Monoclinic Nb2WMoC4 from first principles

The starting structure is that of WC (P-6m2), with 1/2 of the W replaced by Nb and 1/4 of the W replaced by Mo in one ordered arrangement.

The geometry is from r2SCAN (our DFT code, 500 eV cutoff) under symmetry constraints. Values from the hybrid HSE06 (our DFT code) follow a separate relaxation.

Computing times, on virtual CPUs of a shared AMD EPYC server
Method | k-points | One run
r2SCAN (our DFT code) | 13×13×5 | 3.3 min on 1 CPU
r2SCAN+SOC (our DFT code) | 13×13×5 | 2.6 min on 2 CPUs
HSE06 (our DFT code) | 11×11×4 | 87 s on 4 CPUs
HISS+SOC (our DFT code) | 11×11×4 | 3.3 min on 16 CPUs
One run is the wall time to compute the 8-atom cell from scratch, at fixed geometry with those k-points, plus any analysis of its bands, orbitals and charges, which differs between methods.

The formation energy's elemental references include diamond-cubic C. The resistivity is only the part that phonons cause in a perfect, ordered crystal, by the Boltzmann equation with harmonic phonons and no thermal expansion. In tests, half of 74 compounds measured 1.1 to 2 times r2SCAN's value, or 1.2 to 2.1 times PBEsol's, in part from their defects. A quarter measured more, carbides often several times as much, and a few about a third less than was computed. Spin-orbit coupling is left out, and can matter with W: in tests with Ta, W, Re, Ir and Pt, leaving it out put the resistivity 4 to 36% low. With a mean free path under about 3 nm a real metal's resistivity begins to saturate. That is left out, and may be why PBEsol puts titanium's and vanadium's about 25% high. Vanadium's is 60% high in r2SCAN, which makes its coupling too strong. The mean over directions is the inverse of the mean conductivity, and is near a polycrystal's value. HSE06 tends to make a metal's bands too wide and its moments too large, so a GGA is often nearer to measurement.

Property | Method and value
Formation energy (eV/atom) | r2SCAN gives −0.228, HSE06 gives −0.194
Volume per atom (Å³) | r2SCAN gives 10.97, HSE06 gives 10.78
Resistivity from phonons at 300 K (mean over directions), in μΩ cm | r2SCAN gives 57.5

It has no band gap in r2SCAN. It has none in HSE06 or HISS+SOC either. SOGGA11 in the program VASP disagrees on the formation energy, giving −0.387 eV/atom. PBEsol in our DFT code disagrees on the resistivity from phonons at 300 K (mean over directions), giving 40.2 μΩ cm.

At 0 K, r2SCAN finds no imaginary vibration in a supercell of 400 atoms.

The crystal is monoclinic (Cm). Its primitive cell in extended XYZ format, in Å:
8
Lattice="3.8172 -1.4908 0.0298 3.8172 1.4908 0.0298 -0.8304 0 7.7027" pbc="T T T"
C 3.464 0 6.085
C 5.606 0 4.152
C 0.082 0 2.288
C 2.195 0 0.42
Nb 0.017 0 0.032
Nb 1.257 0 5.747
Mo 3.385 0 3.856
W 5.538 0 2